Computed properties of ZnNiO2 (R3m)

ZnNiO2 was built from ZnO (F-43m) by making a 1 + 1 superlattice of Zn and Ni (111) planes.

We optimised the atoms and lattice with plane-wave r2SCAN in VASP, keeping the symmetry. We then ran LDA+U (GPAW; U = 6.2 eV on Ni 3d) on the result. For comparison we relaxed it with PBEsol (VASP).

Computing times, on virtual CPUs of a shared AMD EPYC server
Method | k-points | One run
r2SCAN (VASP) | 14×14×14 | not given
r2SCAN (GPAW) | 14×14×14 | 34 min on 8 CPUs
PBEsol (VASP) | 14×14×14 | not given
LDA+U (GPAW) | 14×14×14 | 15 min on 6 CPUs
TASK (VASP) | 14×14×14 | not given
HSE06 (VASP) | 8×8×8 | not given
RPA@r2SCAN (VASP) | n/a | not given
PBEsol+DMFT (w2dynamics) | 12×12×12 | not given
One run is the wall time to compute the 4-atom cell from scratch, at fixed geometry with those k-points, plus any analysis of its bands, orbitals and charges, which differs between methods. The RPA's time for a cell covers about twenty starts of its program, on the primitive cell and several k-meshes, which count as one run. DMFT's k-points and times are for primitive cells, which can have fewer atoms, and one run covers its bands and all the iterations of its loop.

The density of states is a broadened average over interpolated bands, and can be 20% or more from the value at the Fermi level itself. Bulk ZnNiO2 (1 + 1 superlattice) was computed with parallel spins. At its relaxed geometry under PBEsol, one antiparallel start ends about 100 meV per magnetic atom higher, and no other order was tried.

Formation energy (eV/atom): r2SCAN gives −1.219, PBEsol gives −0.975
Spin moment per atom (μB): r2SCAN gives 0.50, PBEsol gives 0.50, LDA+U gives 0.50
Volume per atom (Å³): r2SCAN gives 11.53, PBEsol gives 11.36
Density of states within 0.4 eV of E_F (states/eV per atom): r2SCAN gives 0.33, PBEsol gives 0.53, LDA+U gives 0.28

It has no band gap in r2SCAN, and the states at the Fermi level are mainly Ni d. Dynamical mean-field theory (PBEsol+DMFT in w2dynamics; U = 8.9 eV and J = 0.93 eV on Ni d; a static U of 8 eV on O p) describes the paramagnet at 600 K. Such results depend on U and J, and a gap is typically 0.6 eV off. The paramagnet is an insulator, whose gap is set by a wide band with few states. It has a gap of about 2.1 eV and unscreened d moments of up to 1.9 μB.

At 0 K, the machine-learned potential PET-OMat-S finds no imaginary vibration in a supercell of 16 atoms. The RPA's numerical error is about 5 meV per atom in a crystal with a clear gap and 15 in one without (40 in a magnetic metal), or at times three times that, so it doesn't resolve smaller differences. Its formation energies count from magnetic elements whose own energies can be 0.1 to 0.2 eV per atom off. In RPA@r2SCAN (VASP), at the r2SCAN geometry, this crystal's formation energy from the elements is −1.216 eV/atom.

The crystal is trigonal (R3m). Its primitive cell in JSON:
{"lattice_angstrom": [[1.61, -2.7886, 0.0], [-3.22, 0.0, 0.0], [0.0, 1.8591, -5.1383]], "species": ["O", "O", "Ni", "Zn"], "fractional": [[0.7501, 0.8751, 0.6252], [0.7434, 0.3717, 0.1151], [0.0039, 0.0019, 0.0058], [0.0026, 0.5013, 0.5038]]}